Cubic Ti3Bi from first principles

Ti3Bi was built from Nb3Bi (Pm-3n) by replacing Nb by Ti.

r2SCAN: meta-GGA DFT (VASP), gave the structure
HSE06: hybrid DFT (VASP), at the r2SCAN geometry
PBEsol: plane-wave DFT (VASP), relaxed for itself
PET-OMAD-S: machine-learned potential, relaxed for itself

Computing times, on virtual CPUs of a shared Intel Xeon server
Method | k-points | One run
r2SCAN (VASP) | 7×7×7 | not given
PBEsol (VASP) | 7×7×7 | not given
r2SCAN+rVV10 (VASP) | 7×7×7 | not given
SCAN+rVV10 (VASP) | 7×7×7 | not given
HSE06 (VASP) | 6×6×6 | not given
PET-OMAD-S | n/a | under 1 s on 1 CPU
PBEsol+DMFT (w2dynamics) | 10×10×10 | 4.8 min on 8 CPUs
One run is the wall time to compute the 8-atom cell from scratch, at fixed geometry with those k-points, plus any analysis of its bands, orbitals and charges, which differs between methods. HSE06 (VASP) takes its exact exchange from every second k-point along each axis. DMFT's k-points and times are for primitive cells, which can have fewer atoms, and one run covers its bands and all the iterations of its loop.

HSE06 tends to make a metal's bands too wide and its moments too large, so a GGA is often nearer to measurement. The density of states is a broadened average over interpolated bands, and can be 20% or more from the value at the Fermi level itself.

The crystal is cubic (Pm-3n). Its primitive cell in JSON:
{"lattice_angstrom": [[5.2911, 0.0, 0.0], [0.0, 5.2911, 0.0], [0.0, 0.0, 5.2911]], "species": ["Ti", "Ti", "Ti", "Ti", "Ti", "Ti", "Bi", "Bi"], "fractional": [[0.25, 0.0, 0.5], [0.75, 0.0, 0.5], [0.5, 0.75, 0.0], [0.5, 0.25, 0.0], [0.0, 0.5, 0.75], [0.0, 0.5, 0.25], [0.0, 0.0, 0.0], [0.5, 0.5, 0.5]]}

Property | Method and value
Formation energy (eV/atom) | r2SCAN gives −0.160, PBEsol gives −0.182, PET-OMAD-S gives −0.209
Volume per atom (Å³) | r2SCAN gives 18.52, PBEsol gives 17.94, PET-OMAD-S gives 17.92
Bulk modulus (GPa) | PET-OMAD-S gives 110
Density of states at E_F (states/eV per atom) | r2SCAN gives 1.72, HSE06 gives 1.08, PBEsol gives 1.77
Highest phonon at Γ (cm⁻¹) | PBEsol gives 297, PET-OMAD-S gives 277

It has no band gap in r2SCAN, and the states at the Fermi level are mainly Ti d. It has none in HSE06 either. Dynamical mean-field theory (PBEsol+DMFT in w2dynamics; U = 3.7 eV and J = 0.57 eV on Ti d) describes the paramagnet at 600 K. Such results depend on U and J. The paramagnet is a Fermi liquid. It has a mass enhancement of 1.3 and no large unscreened d moment.

At 0 K, PBEsol finds almost no stiffness against one strain, though local-orbital WC in the program SIESTA finds no imaginary vibration at the zone centre.